Relaxed structures: ZnSiO3

In ZnSiO3, every Zn atom was replaced by Cd or Sn. Each began in the structure of ZnSiO3, and the atoms and the lattice relaxed within its symmetry.

ZnSiO3 (R-3), relaxed in r2SCAN-L (VASP):
{"group": "R-3", "cell": {"a": 4.767, "c": 13.848}, "sites": [["O", "18f", 0.009, 0.3825, 0.9284], ["Si", "6c", 0, 0, 0.3398], ["Zn", "6c", 0, 0, 0.131]]}

ZnSiO3 (R-3), relaxed in LDA (SIESTA):
{"group": "R-3", "cell": {"a": 4.735, "c": 13.539}, "sites": [["O", "18f", 0.0104, 0.6268, 0.9266], ["Si", "6c", 0, 0, 0.3405], ["Zn", "6c", 0, 0, 0.1311]]}

CdSiO3 (R-3), relaxed in r2SCAN (VASP):
{"group": "R-3", "cell": {"a": 4.885, "c": 15.114}, "sites": [["Cd", "6c", 0, 0, 0.1344], ["O", "18f", 0.0061, 0.3973, 0.9339], ["Si", "6c", 0, 0, 0.3378]]}

CdSiO3 (R-3), relaxed in r2SCAN-L (VASP):
{"group": "R-3", "cell": {"a": 4.897, "c": 15.153}, "sites": [["Cd", "6c", 0, 0, 0.1337], ["O", "18f", 0.0061, 0.3981, 0.9338], ["Si", "6c", 0, 0, 0.3378]]}

CdSiO3 (R-3), relaxed in LDA (SIESTA):
{"group": "R-3", "cell": {"a": 4.869, "c": 14.825}, "sites": [["Cd", "6c", 0, 0, 0.1323], ["O", "18f", 0.0072, 0.3991, 0.9323], ["Si", "6c", 0, 0, 0.338]]}

SnSiO3 (R-3), relaxed in r2SCAN (VASP):
{"group": "R-3", "cell": {"a": 4.704, "c": 21.863}, "sites": [["O", "18f", 0.0002, 0.3716, 0.0447], ["Si", "6c", 0, 0, 0.3333], ["Sn", "6c", 0, 0, 0.1003]]}

SnSiO3 (R-3), relaxed in r2SCAN-L (VASP):
{"group": "R-3", "cell": {"a": 4.716, "c": 21.926}, "sites": [["O", "18f", 0.0001, 0.3726, 0.0447], ["Si", "6c", 0, 0, 0.3333], ["Sn", "6c", 0, 0, 0.1]]}

SnSiO3 (R-3), relaxed in LDA (SIESTA) (doubtful: it relaxed to a cell whose proportions differ from the given one's by over 8%):
{"group": "R-3", "cell": {"a": 4.706, "c": 20.175}, "sites": [["O", "18f", 0.0004, 0.3763, 0.0487], ["Si", "6c", 0, 0, 0.3332], ["Sn", "6c", 0, 0, 0.1083]]}

SnSiO3 (R-3), held on the lattice of ZnSiO3, relaxed in r2SCAN (VASP) (doubtful: a control may not isolate what it is meant to, or may not be quite as described):
{"group": "R-3", "cell": {"a": 4.754, "c": 13.788}, "sites": [["O", "18f", 0.0051, 0.5286, 0.9217], ["Si", "6c", 0, 0, 0.3377], ["Sn", "6c", 0, 0, 0.1133]]}

SnSiO3 (R-3), held on the lattice of ZnSiO3, relaxed in PBEsol (VASP) (doubtful: a control may not isolate what it is meant to, or may not be quite as described):
{"group": "R-3", "cell": {"a": 4.765, "c": 13.779}, "sites": [["O", "18f", 0.0051, 0.4756, 0.9212], ["Si", "6c", 0, 0, 0.3375], ["Sn", "6c", 0, 0, 0.1127]]}

SnSiO3 (R-3), held on the lattice of ZnSiO3, relaxed in r2SCAN-L (VASP) (doubtful: a control may not isolate what it is meant to, or may not be quite as described):
{"group": "R-3", "cell": {"a": 4.767, "c": 13.847}, "sites": [["O", "18f", 0.0049, 0.4721, 0.9221], ["Si", "6c", 0, 0, 0.3377], ["Sn", "6c", 0, 0, 0.1132]]}

SnSiO3 (R-3), held on the lattice of ZnSiO3, relaxed in LDA (SIESTA) (doubtful: a control may not isolate what it is meant to, or may not be quite as described):
{"group": "R-3", "cell": {"a": 4.736, "c": 13.54}, "sites": [["O", "18f", 0.0052, 0.5159, 0.9197], ["Si", "6c", 0, 0, 0.3376], ["Sn", "6c", 0, 0, 0.1108]]}
